Relaxed structures: Ni2CuAl

The crystal structure of Ni2CuAl was changed from P4/mmm to Fm-3m, I4/mmm or Pmmm. The composition was held, and the atoms and the lattice relaxed within each structure's symmetry.

Ni2CuAl (P4/mmm), relaxed in MS-B86bl (VASP):
{"group": "P4/mmm", "cell": {"a": 3.661, "c": 3.363}, "sites": [["Al", "1c", 0.5, 0.5, 0], ["Cu", "1a", 0, 0, 0], ["Ni", "2e", 0, 0.5, 0.5]]}

Ni2CuAl (Fm-3m), unstable to distortion according to a learned potential, relaxed in PBEsol (our DFT code):
{"group": "Fm-3m", "cell": {"a": 5.638}, "sites": [["Al", "4b", 0, 0, 0.5], ["Cu", "4a", 0, 0, 0], ["Ni", "8c", 0.25, 0.25, 0.25]]}

Ni2CuAl (Fm-3m), unstable to distortion according to a learned potential, relaxed in WC (Quantum ESPRESSO):
{"group": "Fm-3m", "cell": {"a": 5.641}, "sites": [["Al", "4b", 0, 0, 0.5], ["Cu", "4a", 0, 0, 0], ["Ni", "8c", 0.25, 0.25, 0.25]]}

Ni2CuAl (Fm-3m), unstable to distortion according to a learned potential, relaxed in MS-B86bl (VASP):
{"group": "Fm-3m", "cell": {"a": 5.657}, "sites": [["Al", "4b", 0, 0, 0.5], ["Cu", "4a", 0, 0, 0], ["Ni", "8c", 0.25, 0.25, 0.25]]}

Ni2CuAl (Fm-3m), unstable to distortion according to a learned potential, relaxed in r2SCAN+rVV10 (our DFT code):
{"group": "Fm-3m", "cell": {"a": 5.63}, "sites": [["Al", "4b", 0, 0, 0.5], ["Cu", "4a", 0, 0, 0], ["Ni", "8c", 0.25, 0.25, 0.25]]}

Ni2CuAl (I4/mmm), relaxed in WC (Quantum ESPRESSO):
{"group": "I4/mmm", "cell": {"a": 3.703, "c": 6.542}, "sites": [["Al", "2b", 0, 0, 0.5], ["Cu", "2a", 0, 0, 0], ["Ni", "4d", 0, 0.5, 0.25]]}

Ni2CuAl (I4/mmm), relaxed in MS-B86bl (VASP):
{"group": "I4/mmm", "cell": {"a": 3.729, "c": 6.503}, "sites": [["Al", "2b", 0, 0, 0.5], ["Cu", "2a", 0, 0, 0], ["Ni", "4d", 0, 0.5, 0.25]]}

Ni2CuAl (Pmmm), relaxed in WC (Quantum ESPRESSO):
{"group": "Pmmm", "cell": {"a": 2.671, "b": 3.224, "c": 5.218}, "sites": [["Al", "1h", 0.5, 0.5, 0.5], ["Cu", "1f", 0.5, 0.5, 0], ["Ni", "2q", 0, 0, 0.2491]]}

Ni2CuAl (Pmmm), relaxed in r2SCAN+rVV10 (our DFT code):
{"group": "Pmmm", "cell": {"a": 2.698, "b": 3.137, "c": 5.275}, "sites": [["Al", "1h", 0.5, 0.5, 0.5], ["Cu", "1f", 0.5, 0.5, 0], ["Ni", "2q", 0, 0, 0.2494]]}
